Relaxed structures: AgZnN

In AgZnN, every Zn atom was replaced by Mg, Cu or Cd. Each began in the structure of AgZnN, and the atoms and the lattice relaxed within its symmetry.

AgCdN (P63/mmc), held on the lattice of AgZnN, relaxed in PBEsol:
{"group": "P6_3/mmc", "cell": {"a": 3.359, "c": 8.087}, "sites": [["Ag", "2a", 0, 0, 0], ["Cd", "2d", "1/3", "2/3", 0.75], ["N", "2c", "1/3", "2/3", 0.25]]}
